Computed properties of BaO4I2 (Ccce)

This crystal was derived from SrO4Cl2 (Ccce) by replacing Cl by Br, then replacing Sr by Ba, then replacing Br by I.

Structure relaxed by r2SCAN in a DFT program. Also run on that structure: the hybrid HSE06. Relaxed separately: PBEsol and the machine-learned potential SevenNet-l3i5.

Computing times, on virtual CPUs of a shared AMD EPYC server
Method | k-points | One run
r2SCAN | 4×4×4 | 64 s on 1 CPU
PBEsol | 4×4×4 | 36 s on 1 CPU
r2SCAN+D3(BJ)-ATM | 4×4×4 | 43 s on 1 CPU
HSE06 | 2×2×2 | 56 s on 1 CPU
DD-r2SCANH | 2×2×2 | 72 s on 1 CPU
SevenNet-l3i5 | n/a | under 1 s on 1 CPU
One run is the wall time to compute the 14-atom cell from scratch, at fixed geometry with those k-points, plus any analysis of its bands, orbitals and charges, which differs between methods. One run of DD-r2SCANH leaves out the run for its permittivity.

Spin-orbit coupling is left out of the properties listed below, though the crystal holds I. The formation energy's elemental references include the I2 molecule.

Property | Method and value
Band gap (eV) | r2SCAN gives 1.28, HSE06 gives 2.17, PBEsol gives 0.70
Formation energy (eV/atom) | r2SCAN gives −1.101, PBEsol gives −1.106, SevenNet-l3i5 gives −1.009
Volume per atom (Å³) | r2SCAN gives 21.42, PBEsol gives 20.19, SevenNet-l3i5 gives 23.54
Mean static permittivity | r2SCAN gives 7.7
Harmonic-mean hole mass (m_e) | r2SCAN gives 1.25, PBEsol gives 1.06
Long-wavelength refractive index | r2SCAN gives 1.98

In r2SCAN the valence edge is mainly I p and O p; the conduction edge is mainly I p and O p. The hybrid DD-r2SCANH in a DFT program disagrees on the band gap, giving 3.10 eV.

At 0 K, r2SCAN finds no imaginary vibration at the zone centre, though PBEsol finds it unstable against strain.

Orthorhombic, Ccce (No. 68, origin choice 1), with a = 6.553 Å, b = 14.685 Å, c = 6.232 Å
O 16i (0.163, 0.0967, 0.158)
I 8f (0, 0.1764, 0)
Ba 4b (0, 0, 1/2)

Ba has 8 O at 2.77 to 2.80 Å.